Relaxed structures: TiGa3

One point defect at a time was put into TiGa3: Ti vacancy; Ga-on-Ti antisite; Ti-on-Ga antisite. The perfect cell has 32 atoms. Its lattice was held, and the atoms relaxed.

TiGa3 (Pm-3m), relaxed in PBEsol (GPAW):
{"group": "Pm-3m", "cell": {"a": 3.945}, "sites": [["Ga", "3c", 0, 0.5, 0.5], ["Ti", "1a", 0, 0, 0]]}

A neutral Ti vacancy in TiGa3 (Pm-3m), 32-atom cell, relaxed in r2SCAN (our DFT code):
{"group": "Pm-3m", "cell": {"a": 7.901}, "sites": [["Ga", "12i", 0, 0.2431, 0.2431], ["Ga", "12j", 0.2488, 0.2488, 0.5], ["Ti", "1b", 0.5, 0.5, 0.5], ["Ti", "3c", 0, 0.5, 0.5], ["Ti", "3d", 0, 0, 0.5]]}

A neutral Ti vacancy in TiGa3 (Pm-3m), 32-atom cell, relaxed in PBEsol (GPAW):
{"group": "Pm-3m", "cell": {"a": 7.89}, "sites": [["Ga", "12i", 0, 0.2437, 0.2437], ["Ga", "12j", 0.2489, 0.2489, 0.5], ["Ti", "1b", 0.5, 0.5, 0.5], ["Ti", "3c", 0, 0.5, 0.5], ["Ti", "3d", 0, 0, 0.5]]}

A neutral Ga-on-Ti antisite in TiGa3 (Pm-3m), 32-atom cell, relaxed in r2SCAN (our DFT code):
{"group": "Pm-3m", "cell": {"a": 7.901}, "sites": [["Ga", "1a", 0, 0, 0], ["Ga", "12i", 0, 0.2492, 0.2492], ["Ga", "12j", 0.2498, 0.2498, 0.5], ["Ti", "1b", 0.5, 0.5, 0.5], ["Ti", "3c", 0, 0.5, 0.5], ["Ti", "3d", 0, 0, 0.5]]}

A neutral Ga-on-Ti antisite in TiGa3 (Pm-3m), 32-atom cell, relaxed in PBEsol (GPAW):
{"group": "Pm-3m", "cell": {"a": 7.89}, "sites": [["Ga", "1a", 0, 0, 0], ["Ga", "12i", 0, 0.2501, 0.2501], ["Ga", "12j", 0.25, 0.25, 0.5], ["Ti", "1b", 0.5, 0.5, 0.5], ["Ti", "3c", 0, 0.5, 0.5], ["Ti", "3d", 0, 0, 0.5]]}

A neutral Ti-on-Ga antisite in TiGa3 (Pm-3m), 32-atom cell, relaxed in r2SCAN (our DFT code):
{"group": "P4/mmm", "cell": {"a": 7.901, "c": 7.901}, "sites": [["Ga", "1b", 0, 0, 0.5], ["Ga", "1c", 0.5, 0.5, 0], ["Ga", "1d", 0.5, 0.5, 0.5], ["Ga", "2e", 0, 0.5, 0.5], ["Ga", "2f", 0, 0.5, 0], ["Ga", "8s", 0, 0.2421, 0.2438], ["Ga", "8t", 0.2454, 0.5, 0.2517], ["Ti", "1a", 0, 0, 0], ["Ti", "4j", 0.2597, 0.2597, 0], ["Ti", "4k", 0.254, 0.254, 0.5]]}

A neutral Ti-on-Ga antisite in TiGa3 (Pm-3m), 32-atom cell, relaxed in PBEsol (GPAW):
{"group": "P4/mmm", "cell": {"a": 7.89, "c": 7.89}, "sites": [["Ga", "1b", 0, 0, 0.5], ["Ga", "1c", 0.5, 0.5, 0], ["Ga", "1d", 0.5, 0.5, 0.5], ["Ga", "2e", 0, 0.5, 0.5], ["Ga", "2f", 0, 0.5, 0], ["Ga", "8s", 0, 0.2425, 0.2429], ["Ga", "8t", 0.2459, 0.5, 0.2516], ["Ti", "1a", 0, 0, 0], ["Ti", "4j", 0.2599, 0.2599, 0], ["Ti", "4k", 0.2538, 0.2538, 0.5]]}
